Relaxed structures: Ga5AlN6

One point defect at a time was put into Ga5AlN6: N vacancy (site 1 of 3); N vacancy (site 3 of 3); Ga vacancy (site 1 of 2). The perfect cell has 36 atoms. Its lattice was held, and the atoms relaxed.

A neutral N vacancy (site 1 of 3) in Ga5AlN6 (P31m), 36-atom cell, spin-polarized, relaxed in PBEsol (VASP):
{"group": "R3", "cell": {"a": 9.506, "c": 15.468}, "sites": [["Al", "9b", 0, 0.6662, 0.834], ["Ga", "3a", 0, 0, 0.1663], ["Ga", "3a", 0, 0, 0.4978], ["Ga", "3a", 0, 0, 0.8338], ["Ga", "9b", 0.0001, 0.3328, 0.1673], ["Ga", "9b", 0.1061, 0.8919, 0.3351], ["Ga", "9b", 0.1102, 0.8881, 0.6668], ["Ga", "9b", 0.1102, 0.5561, 0.6665], ["N", "3a", 0, 0, 0.0403], ["N", "3a", 0, 0, 0.7077], ["N", "9b", 0.0014, 0.6668, 0.0445], ["N", "9b", 0.0015, 0.3348, 0.0409], ["N", "9b", 0.1081, 0.8845, 0.2078], ["N", "9b", 0.1086, 0.8838, 0.8735], ["N", "9b", 0.1087, 0.8844, 0.5402]]}

A neutral N vacancy (site 3 of 3) in Ga5AlN6 (P31m), 36-atom cell, spin-polarized, relaxed in PBEsol (VASP):
{"group": "R3m", "cell": {"a": 9.506, "c": 15.468}, "sites": [["Al", "3a", 0, 0, 0.1669], ["Al", "3a", 0, 0, 0.5003], ["Al", "3a", 0, 0, 0.8343], ["Ga", "9b", 0.1059, 0.2117, 0.6689], ["Ga", "9b", 0.1103, 0.2205, 0], ["Ga", "9b", 0.1105, 0.221, 0.3334], ["Ga", "18c", 0.0011, 0.3341, 0.167], ["N", "3a", 0, 0, 0.0441], ["N", "3a", 0, 0, 0.3777], ["N", "9b", 0.1082, 0.2164, 0.5413], ["N", "9b", 0.1084, 0.2169, 0.8726], ["N", "9b", 0.1085, 0.217, 0.207], ["N", "18c", 0.0008, 0.334, 0.374]]}

A neutral Ga vacancy (site 1 of 2) in Ga5AlN6 (P31m), 36-atom cell, spin-polarized, relaxed in PBEsol (VASP):
{"group": "R3", "cell": {"a": 9.506, "c": 15.468}, "sites": [["Al", "9b", 0.0005, 0.669, 0.1663], ["Ga", "3a", 0, 0, 0.1677], ["Ga", "3a", 0, 0, 0.8342], ["Ga", "9b", 0.0001, 0.3354, 0.8333], ["Ga", "9b", 0.1079, 0.555, 0.0015], ["Ga", "9b", 0.1104, 0.8885, 0.6669], ["Ga", "9b", 0.1105, 0.8878, 0.9997], ["N", "3a", 0, 0, 0.041], ["N", "3a", 0, 0, 0.3615], ["N", "3a", 0, 0, 0.7077], ["N", "9b", 0.0002, 0.333, 0.0413], ["N", "9b", 0.0008, 0.6668, 0.7113], ["N", "9b", 0.0862, 0.5464, 0.2113], ["N", "9b", 0.1085, 0.5579, 0.5403], ["N", "9b", 0.1087, 0.8842, 0.2073]]}
